Relaxed structures: Ta2Si3C5

A uniaxial stress strained Ta2Si3C5 along [0001]. Positive strain is tensile. Indices refer to the conventional cell of the ordered crystal (P3m1). The atoms and the rest of the lattice relaxed, so that the only stress is the imposed one.

Ta2Si3C5 (P3m1), relaxed in MS-B86bl (VASP):
{"group": "P3m1", "cell": {"a": 3.188, "c": 13.603}, "sites": [["C", "1a", 0, 0, 0.562], ["C", "1a", 0, 0, 0.9641], ["C", "1b", "1/3", "2/3", 0.1486], ["C", "1b", "1/3", "2/3", 0.7421], ["C", "1c", "2/3", "1/3", 0.3323], ["Si", "1b", "1/3", "2/3", 0.0068], ["Si", "1b", "1/3", "2/3", 0.5969], ["Si", "1c", "2/3", "1/3", 0.1921], ["Ta", "1a", 0, 0, 0.3993], ["Ta", "1a", 0, 0, 0.8058]]}

Ta2Si3C5 (P3m1), -0.75% uniaxial strain along [0001], relaxed in r2SCAN (our DFT code):
{"group": "P3m1", "cell": {"a": 3.189, "c": 13.441}, "sites": [["C", "1a", 0, 0, 0.5631], ["C", "1a", 0, 0, 0.9636], ["C", "1b", "1/3", "2/3", 0.1486], ["C", "1b", "1/3", "2/3", 0.7426], ["C", "1c", "2/3", "1/3", 0.3327], ["Si", "1b", "1/3", "2/3", 0.0067], ["Si", "1b", "1/3", "2/3", 0.5966], ["Si", "1c", "2/3", "1/3", 0.1923], ["Ta", "1a", 0, 0, 0.3993], ["Ta", "1a", 0, 0, 0.8046]]}

Ta2Si3C5 (P3m1), -0.75% uniaxial strain along [0001], relaxed in PBEsol (our DFT code):
{"group": "P3m1", "cell": {"a": 3.179, "c": 13.424}, "sites": [["C", "1a", 0, 0, 0.5623], ["C", "1a", 0, 0, 0.9637], ["C", "1b", "1/3", "2/3", 0.1487], ["C", "1b", "1/3", "2/3", 0.7423], ["C", "1c", "2/3", "1/3", 0.333], ["Si", "1b", "1/3", "2/3", 0.0063], ["Si", "1b", "1/3", "2/3", 0.5969], ["Si", "1c", "2/3", "1/3", 0.1919], ["Ta", "1a", 0, 0, 0.3996], ["Ta", "1a", 0, 0, 0.8052]]}

Ta2Si3C5 (P3m1), -0.75% uniaxial strain along [0001], relaxed in MS-B86bl (VASP):
{"group": "P3m1", "cell": {"a": 3.193, "c": 13.501}, "sites": [["C", "1a", 0, 0, 0.5626], ["C", "1a", 0, 0, 0.964], ["C", "1b", "1/3", "2/3", 0.1486], ["C", "1b", "1/3", "2/3", 0.7422], ["C", "1c", "2/3", "1/3", 0.3327], ["Si", "1b", "1/3", "2/3", 0.0065], ["Si", "1b", "1/3", "2/3", 0.5968], ["Si", "1c", "2/3", "1/3", 0.192], ["Ta", "1a", 0, 0, 0.3994], ["Ta", "1a", 0, 0, 0.8053]]}

Ta2Si3C5 (P3m1), -0.75% uniaxial strain along [0001], relaxed in HSE06 (our DFT code):
{"group": "P3m1", "cell": {"a": 3.185, "c": 13.42}, "sites": [["C", "1a", 0, 0, 0.5627], ["C", "1a", 0, 0, 0.9636], ["C", "1b", "1/3", "2/3", 0.1486], ["C", "1b", "1/3", "2/3", 0.7431], ["C", "1c", "2/3", "1/3", 0.3329], ["Si", "1b", "1/3", "2/3", 0.0067], ["Si", "1b", "1/3", "2/3", 0.5969], ["Si", "1c", "2/3", "1/3", 0.1919], ["Ta", "1a", 0, 0, 0.399], ["Ta", "1a", 0, 0, 0.8047]]}

Ta2Si3C5 (P3m1), -1.5% uniaxial strain along [0001], relaxed in r2SCAN (our DFT code):
{"group": "P3m1", "cell": {"a": 3.195, "c": 13.339}, "sites": [["C", "1a", 0, 0, 0.5638], ["C", "1a", 0, 0, 0.9634], ["C", "1b", "1/3", "2/3", 0.1486], ["C", "1b", "1/3", "2/3", 0.7427], ["C", "1c", "2/3", "1/3", 0.3332], ["Si", "1b", "1/3", "2/3", 0.0063], ["Si", "1b", "1/3", "2/3", 0.5964], ["Si", "1c", "2/3", "1/3", 0.1923], ["Ta", "1a", 0, 0, 0.3995], ["Ta", "1a", 0, 0, 0.8039]]}

Ta2Si3C5 (P3m1), -1.5% uniaxial strain along [0001], relaxed in PBEsol (our DFT code):
{"group": "P3m1", "cell": {"a": 3.184, "c": 13.323}, "sites": [["C", "1a", 0, 0, 0.563], ["C", "1a", 0, 0, 0.9635], ["C", "1b", "1/3", "2/3", 0.1488], ["C", "1b", "1/3", "2/3", 0.7424], ["C", "1c", "2/3", "1/3", 0.3335], ["Si", "1b", "1/3", "2/3", 0.006], ["Si", "1b", "1/3", "2/3", 0.5966], ["Si", "1c", "2/3", "1/3", 0.1919], ["Ta", "1a", 0, 0, 0.3997], ["Ta", "1a", 0, 0, 0.8046]]}

Ta2Si3C5 (P3m1), -1.5% uniaxial strain along [0001], relaxed in MS-B86bl (VASP):
{"group": "P3m1", "cell": {"a": 3.198, "c": 13.399}, "sites": [["C", "1a", 0, 0, 0.5632], ["C", "1a", 0, 0, 0.9638], ["C", "1b", "1/3", "2/3", 0.1487], ["C", "1b", "1/3", "2/3", 0.7423], ["C", "1c", "2/3", "1/3", 0.3331], ["Si", "1b", "1/3", "2/3", 0.0062], ["Si", "1b", "1/3", "2/3", 0.5966], ["Si", "1c", "2/3", "1/3", 0.192], ["Ta", "1a", 0, 0, 0.3995], ["Ta", "1a", 0, 0, 0.8047]]}

Ta2Si3C5 (P3m1), -1.5% uniaxial strain along [0001], relaxed in HSE06 (our DFT code):
{"group": "P3m1", "cell": {"a": 3.191, "c": 13.319}, "sites": [["C", "1a", 0, 0, 0.5634], ["C", "1a", 0, 0, 0.9634], ["C", "1b", "1/3", "2/3", 0.1486], ["C", "1b", "1/3", "2/3", 0.7432], ["C", "1c", "2/3", "1/3", 0.3333], ["Si", "1b", "1/3", "2/3", 0.0063], ["Si", "1b", "1/3", "2/3", 0.5968], ["Si", "1c", "2/3", "1/3", 0.1919], ["Ta", "1a", 0, 0, 0.3991], ["Ta", "1a", 0, 0, 0.804]]}

Ta2Si3C5 (P3m1), -2.25% uniaxial strain along [0001], relaxed in r2SCAN (our DFT code):
{"group": "P3m1", "cell": {"a": 3.2, "c": 13.238}, "sites": [["C", "1a", 0, 0, 0.5646], ["C", "1a", 0, 0, 0.9631], ["C", "1b", "1/3", "2/3", 0.1486], ["C", "1b", "1/3", "2/3", 0.7429], ["C", "1c", "2/3", "1/3", 0.3336], ["Si", "1b", "1/3", "2/3", 0.0059], ["Si", "1b", "1/3", "2/3", 0.5961], ["Si", "1c", "2/3", "1/3", 0.1923], ["Ta", "1a", 0, 0, 0.3997], ["Ta", "1a", 0, 0, 0.8032]]}

Ta2Si3C5 (P3m1), -2.25% uniaxial strain along [0001], relaxed in PBEsol (our DFT code):
{"group": "P3m1", "cell": {"a": 3.19, "c": 13.221}, "sites": [["C", "1a", 0, 0, 0.5638], ["C", "1a", 0, 0, 0.9634], ["C", "1b", "1/3", "2/3", 0.1488], ["C", "1b", "1/3", "2/3", 0.7425], ["C", "1c", "2/3", "1/3", 0.3339], ["Si", "1b", "1/3", "2/3", 0.0056], ["Si", "1b", "1/3", "2/3", 0.5963], ["Si", "1c", "2/3", "1/3", 0.1918], ["Ta", "1a", 0, 0, 0.3998], ["Ta", "1a", 0, 0, 0.8039]]}

Ta2Si3C5 (P3m1), -2.25% uniaxial strain along [0001], relaxed in MS-B86bl (VASP):
{"group": "P3m1", "cell": {"a": 3.203, "c": 13.297}, "sites": [["C", "1a", 0, 0, 0.5639], ["C", "1a", 0, 0, 0.9637], ["C", "1b", "1/3", "2/3", 0.1487], ["C", "1b", "1/3", "2/3", 0.7424], ["C", "1c", "2/3", "1/3", 0.3335], ["Si", "1b", "1/3", "2/3", 0.0058], ["Si", "1b", "1/3", "2/3", 0.5963], ["Si", "1c", "2/3", "1/3", 0.192], ["Ta", "1a", 0, 0, 0.3996], ["Ta", "1a", 0, 0, 0.804]]}

Ta2Si3C5 (P3m1), -2.25% uniaxial strain along [0001], relaxed in HSE06 (our DFT code):
{"group": "P3m1", "cell": {"a": 3.196, "c": 13.217}, "sites": [["C", "1a", 0, 0, 0.5641], ["C", "1a", 0, 0, 0.9632], ["C", "1b", "1/3", "2/3", 0.1486], ["C", "1b", "1/3", "2/3", 0.7434], ["C", "1c", "2/3", "1/3", 0.3337], ["Si", "1b", "1/3", "2/3", 0.0059], ["Si", "1b", "1/3", "2/3", 0.5966], ["Si", "1c", "2/3", "1/3", 0.1918], ["Ta", "1a", 0, 0, 0.3993], ["Ta", "1a", 0, 0, 0.8033]]}

Ta2Si3C5 (P3m1), -2.25% uniaxial strain along [0001], other dimensions held, relaxed in r2SCAN (our DFT code):
{"group": "P3m1", "cell": {"a": 3.185, "c": 13.238}, "sites": [["C", "1a", 0, 0, 0.5645], ["C", "1a", 0, 0, 0.9634], ["C", "1b", "1/3", "2/3", 0.1486], ["C", "1b", "1/3", "2/3", 0.7425], ["C", "1c", "2/3", "1/3", 0.3333], ["Si", "1b", "1/3", "2/3", 0.0061], ["Si", "1b", "1/3", "2/3", 0.5961], ["Si", "1c", "2/3", "1/3", 0.1921], ["Ta", "1a", 0, 0, 0.3999], ["Ta", "1a", 0, 0, 0.8036]]}

Ta2Si3C5 (P3m1), -2.25% uniaxial strain along [0001], other dimensions held, relaxed in PBEsol (our DFT code):
{"group": "P3m1", "cell": {"a": 3.174, "c": 13.221}, "sites": [["C", "1a", 0, 0, 0.5636], ["C", "1a", 0, 0, 0.9637], ["C", "1b", "1/3", "2/3", 0.1488], ["C", "1b", "1/3", "2/3", 0.7422], ["C", "1c", "2/3", "1/3", 0.3335], ["Si", "1b", "1/3", "2/3", 0.0058], ["Si", "1b", "1/3", "2/3", 0.5963], ["Si", "1c", "2/3", "1/3", 0.1917], ["Ta", "1a", 0, 0, 0.4], ["Ta", "1a", 0, 0, 0.8044]]}

Ta2Si3C5 (P3m1), -2.25% uniaxial strain along [0001], other dimensions held, relaxed in MS-B86bl (VASP):
{"group": "P3m1", "cell": {"a": 3.188, "c": 13.297}, "sites": [["C", "1a", 0, 0, 0.5638], ["C", "1a", 0, 0, 0.9639], ["C", "1b", "1/3", "2/3", 0.1487], ["C", "1b", "1/3", "2/3", 0.7421], ["C", "1c", "2/3", "1/3", 0.3332], ["Si", "1b", "1/3", "2/3", 0.006], ["Si", "1b", "1/3", "2/3", 0.5963], ["Si", "1c", "2/3", "1/3", 0.1919], ["Ta", "1a", 0, 0, 0.3997], ["Ta", "1a", 0, 0, 0.8045]]}

Ta2Si3C5 (P3m1), -2.25% uniaxial strain along [0001], other dimensions held, relaxed in HSE06 (our DFT code):
{"group": "P3m1", "cell": {"a": 3.181, "c": 13.217}, "sites": [["C", "1a", 0, 0, 0.564], ["C", "1a", 0, 0, 0.9635], ["C", "1b", "1/3", "2/3", 0.1486], ["C", "1b", "1/3", "2/3", 0.743], ["C", "1c", "2/3", "1/3", 0.3334], ["Si", "1b", "1/3", "2/3", 0.0061], ["Si", "1b", "1/3", "2/3", 0.5965], ["Si", "1c", "2/3", "1/3", 0.1917], ["Ta", "1a", 0, 0, 0.3994], ["Ta", "1a", 0, 0, 0.8038]]}
